Relaxed structures: Sc6SeTe8

Biaxial strain was applied to Sc6SeTe8 in the (0001) plane. Positive strain is tensile. The atoms and the rest of the lattice relaxed, so that the only stress is the imposed one.

Sc6SeTe8 (P3m1), -1% biaxial strain in the (0001) plane, relaxed in r2SCAN+rVV10 (VASP):
{"group": "P3m1", "cell": {"a": 4.064, "c": 30.504}, "sites": [["Sc", "1a", 0, 0, 0.3916], ["Sc", "1a", 0, 0, 0.6031], ["Sc", "1b", "1/3", "2/3", 0.0666], ["Sc", "1b", "1/3", "2/3", 0.2643], ["Sc", "1c", "2/3", "1/3", 0.729], ["Sc", "1c", "2/3", "1/3", 0.9406], ["Se", "1a", 0, 0, 0.2247], ["Te", "1a", 0, 0, 0.0035], ["Te", "1a", 0, 0, 0.7805], ["Te", "1b", "1/3", "2/3", 0.443], ["Te", "1b", "1/3", "2/3", 0.666], ["Te", "1b", "1/3", "2/3", 0.8891], ["Te", "1c", "2/3", "1/3", 0.118], ["Te", "1c", "2/3", "1/3", 0.3284], ["Te", "1c", "2/3", "1/3", 0.5516]]}

Sc6SeTe8 (P3m1), -1% biaxial strain in the (0001) plane, relaxed in rev-vdW-DF2 (VASP):
{"group": "P3m1", "cell": {"a": 4.04, "c": 30.25}, "sites": [["Sc", "1a", 0, 0, 0.3922], ["Sc", "1a", 0, 0, 0.6029], ["Sc", "1b", "1/3", "2/3", 0.0665], ["Sc", "1b", "1/3", "2/3", 0.2642], ["Sc", "1c", "2/3", "1/3", 0.7293], ["Sc", "1c", "2/3", "1/3", 0.94], ["Se", "1a", 0, 0, 0.2236], ["Te", "1a", 0, 0, 0.0032], ["Te", "1a", 0, 0, 0.7819], ["Te", "1b", "1/3", "2/3", 0.4448], ["Te", "1b", "1/3", "2/3", 0.6661], ["Te", "1b", "1/3", "2/3", 0.8874], ["Te", "1c", "2/3", "1/3", 0.119], ["Te", "1c", "2/3", "1/3", 0.3288], ["Te", "1c", "2/3", "1/3", 0.5503]]}

Sc6SeTe8 (P3m1), +1% biaxial strain in the (0001) plane, relaxed in r2SCAN+rVV10 (VASP):
{"group": "P3m1", "cell": {"a": 4.146, "c": 30.123}, "sites": [["Sc", "1a", 0, 0, 0.3915], ["Sc", "1a", 0, 0, 0.603], ["Sc", "1b", "1/3", "2/3", 0.0668], ["Sc", "1b", "1/3", "2/3", 0.2638], ["Sc", "1c", "2/3", "1/3", 0.7292], ["Sc", "1c", "2/3", "1/3", 0.9406], ["Se", "1a", 0, 0, 0.2255], ["Te", "1a", 0, 0, 0.0037], ["Te", "1a", 0, 0, 0.7798], ["Te", "1b", "1/3", "2/3", 0.4421], ["Te", "1b", "1/3", "2/3", 0.6661], ["Te", "1b", "1/3", "2/3", 0.89], ["Te", "1c", "2/3", "1/3", 0.1174], ["Te", "1c", "2/3", "1/3", 0.3283], ["Te", "1c", "2/3", "1/3", 0.5524]]}

Sc6SeTe8 (P3m1), +1% biaxial strain in the (0001) plane, relaxed in rev-vdW-DF2 (VASP):
{"group": "P3m1", "cell": {"a": 4.122, "c": 29.887}, "sites": [["Sc", "1a", 0, 0, 0.3921], ["Sc", "1a", 0, 0, 0.6029], ["Sc", "1b", "1/3", "2/3", 0.0666], ["Sc", "1b", "1/3", "2/3", 0.2639], ["Sc", "1c", "2/3", "1/3", 0.7293], ["Sc", "1c", "2/3", "1/3", 0.9401], ["Se", "1a", 0, 0, 0.2245], ["Te", "1a", 0, 0, 0.0033], ["Te", "1a", 0, 0, 0.7811], ["Te", "1b", "1/3", "2/3", 0.4438], ["Te", "1b", "1/3", "2/3", 0.6661], ["Te", "1b", "1/3", "2/3", 0.8883], ["Te", "1c", "2/3", "1/3", 0.1183], ["Te", "1c", "2/3", "1/3", 0.3287], ["Te", "1c", "2/3", "1/3", 0.5511]]}

Sc6SeTe8 (P3m1), +2% biaxial strain in the (0001) plane, relaxed in r2SCAN+rVV10 (VASP):
{"group": "P3m1", "cell": {"a": 4.187, "c": 29.931}, "sites": [["Sc", "1a", 0, 0, 0.3915], ["Sc", "1a", 0, 0, 0.6029], ["Sc", "1b", "1/3", "2/3", 0.0669], ["Sc", "1b", "1/3", "2/3", 0.2636], ["Sc", "1c", "2/3", "1/3", 0.7292], ["Sc", "1c", "2/3", "1/3", 0.9406], ["Se", "1a", 0, 0, 0.2259], ["Te", "1a", 0, 0, 0.0038], ["Te", "1a", 0, 0, 0.7794], ["Te", "1b", "1/3", "2/3", 0.4417], ["Te", "1b", "1/3", "2/3", 0.666], ["Te", "1b", "1/3", "2/3", 0.8904], ["Te", "1c", "2/3", "1/3", 0.1171], ["Te", "1c", "2/3", "1/3", 0.3282], ["Te", "1c", "2/3", "1/3", 0.5527]]}

Sc6SeTe8 (P3m1), +2% biaxial strain in the (0001) plane, relaxed in rev-vdW-DF2 (VASP):
{"group": "P3m1", "cell": {"a": 4.162, "c": 29.695}, "sites": [["Sc", "1a", 0, 0, 0.392], ["Sc", "1a", 0, 0, 0.6028], ["Sc", "1b", "1/3", "2/3", 0.0668], ["Sc", "1b", "1/3", "2/3", 0.2637], ["Sc", "1c", "2/3", "1/3", 0.7294], ["Sc", "1c", "2/3", "1/3", 0.9401], ["Se", "1a", 0, 0, 0.2249], ["Te", "1a", 0, 0, 0.0034], ["Te", "1a", 0, 0, 0.7807], ["Te", "1b", "1/3", "2/3", 0.4433], ["Te", "1b", "1/3", "2/3", 0.6661], ["Te", "1b", "1/3", "2/3", 0.8888], ["Te", "1c", "2/3", "1/3", 0.118], ["Te", "1c", "2/3", "1/3", 0.3286], ["Te", "1c", "2/3", "1/3", 0.5515]]}

Sc6SeTe8 (P3m1), +2% biaxial strain in the (0001) plane, other dimensions held, relaxed in r2SCAN+rVV10 (VASP):
{"group": "P3m1", "cell": {"a": 4.187, "c": 30.311}, "sites": [["Sc", "1a", 0, 0, 0.3912], ["Sc", "1a", 0, 0, 0.6035], ["Sc", "1b", "1/3", "2/3", 0.0662], ["Sc", "1b", "1/3", "2/3", 0.2644], ["Sc", "1c", "2/3", "1/3", 0.7288], ["Sc", "1c", "2/3", "1/3", 0.9408], ["Se", "1a", 0, 0, 0.227], ["Te", "1a", 0, 0, 0.0035], ["Te", "1a", 0, 0, 0.7785], ["Te", "1b", "1/3", "2/3", 0.4409], ["Te", "1b", "1/3", "2/3", 0.6661], ["Te", "1b", "1/3", "2/3", 0.8911], ["Te", "1c", "2/3", "1/3", 0.1159], ["Te", "1c", "2/3", "1/3", 0.3284], ["Te", "1c", "2/3", "1/3", 0.5538]]}

Sc6SeTe8 (P3m1), +2% biaxial strain in the (0001) plane, other dimensions held, relaxed in rev-vdW-DF2 (VASP):
{"group": "P3m1", "cell": {"a": 4.162, "c": 30.071}, "sites": [["Sc", "1a", 0, 0, 0.3918], ["Sc", "1a", 0, 0, 0.6033], ["Sc", "1b", "1/3", "2/3", 0.0661], ["Sc", "1b", "1/3", "2/3", 0.2644], ["Sc", "1c", "2/3", "1/3", 0.7289], ["Sc", "1c", "2/3", "1/3", 0.9403], ["Se", "1a", 0, 0, 0.226], ["Te", "1a", 0, 0, 0.0032], ["Te", "1a", 0, 0, 0.7798], ["Te", "1b", "1/3", "2/3", 0.4426], ["Te", "1b", "1/3", "2/3", 0.6661], ["Te", "1b", "1/3", "2/3", 0.8895], ["Te", "1c", "2/3", "1/3", 0.1168], ["Te", "1c", "2/3", "1/3", 0.3288], ["Te", "1c", "2/3", "1/3", 0.5524]]}
